Relaxed structures: ZnGeP2

The amount of Au in ZnGeP2 was varied, by putting it in place of one Zn atom in cells of 40 and 16 atoms. In each cell the atoms and the lattice relaxed.

Au substituting for Zn in ZnGeP2 (I-42d), 10% Au, relaxed in r2SCAN (VASP):
{"group": "I-4", "cell": {"a": 12.219, "c": 10.686}, "sites": [["Au", "2d", 0, 0.5, 0.75], ["Ge", "2a", 0, 0, 0], ["Ge", "2c", 0, 0.5, 0.25], ["Ge", "8g", 0.1001, 0.1971, 0.7511], ["Ge", "8g", 0.1007, 0.6993, 0.5013], ["P", "8g", 0.0478, 0.3515, 0.3762], ["P", "8g", 0.048, 0.8505, 0.1246], ["P", "8g", 0.0496, 0.8484, 0.6254], ["P", "8g", 0.0519, 0.3454, 0.8746], ["P", "8g", 0.2474, 0.7518, 0.3741], ["Zn", "2b", 0, 0, 0.5], ["Zn", "8g", 0.1009, 0.7, 0.9989], ["Zn", "8g", 0.1013, 0.2014, 0.2509]]}

Au substituting for Zn in ZnGeP2 (I-42d), 10% Au, relaxed in PBEsol (VASP):
{"group": "I-4", "cell": {"a": 12.172, "c": 10.675}, "sites": [["Au", "2d", 0, 0.5, 0.75], ["Ge", "2a", 0, 0, 0], ["Ge", "2c", 0, 0.5, 0.25], ["Ge", "8g", 0.0999, 0.1975, 0.7513], ["Ge", "8g", 0.1009, 0.6993, 0.5009], ["P", "8g", 0.0475, 0.8497, 0.1248], ["P", "8g", 0.0486, 0.351, 0.376], ["P", "8g", 0.05, 0.8491, 0.6252], ["P", "8g", 0.0508, 0.3462, 0.875], ["P", "8g", 0.2484, 0.2486, 0.626], ["Zn", "2b", 0, 0, 0.5], ["Zn", "8g", 0.1008, 0.7001, 0.9995], ["Zn", "8g", 0.1015, 0.2011, 0.251]]}

Au substituting for Zn in ZnGeP2 (I-42d), 25% Au, relaxed in r2SCAN (VASP):
16
Lattice="-2.7333 2.7199 5.4228 2.7333 -2.7199 5.4228 5.4374 5.4104 0" pbc="T T T"
P 1.39 1.336 1.332
P 4.05 4.056 1.368
Au -0.007 2.713 2.711
P 1.354 -1.323 4.064
P 4.098 1.309 4.064
P 1.392 4.075 4.094
P 4.03 6.76 4.094
Ge -0.015 0.017 5.416
Zn 2.75 2.69 5.428
Zn 8.139 2.706 5.428
Ge 0 5.408 5.416
P 1.329 1.369 6.754
P 4.107 4.059 6.791
Ge -0.007 2.713 8.12
Ge 5.445 2.698 8.132
Zn 2.711 5.418 8.129

Au substituting for Zn in ZnGeP2 (I-42d), 25% Au, relaxed in PBEsol (VASP):
16
Lattice="-2.7225 2.7094 5.417 2.7225 -2.7094 5.417 5.4168 5.3904 0" pbc="T T T"
P 1.363 1.326 1.33
P 4.039 4.035 1.369
Au -0.007 2.702 2.708
Ge 2.701 5.398 2.709
P 1.348 -1.329 4.059
P 4.083 1.315 4.059
P 1.387 4.046 4.089
P 4.016 6.749 4.089
Ge -0.009 0.023 5.41
Zn 2.751 2.69 5.421
Zn 8.097 2.686 5.421
Ge -0.005 5.381 5.41
P 1.345 1.369 6.747
P 4.086 4.051 6.786
Ge -0.007 2.702 8.11
Zn 2.701 5.398 8.122
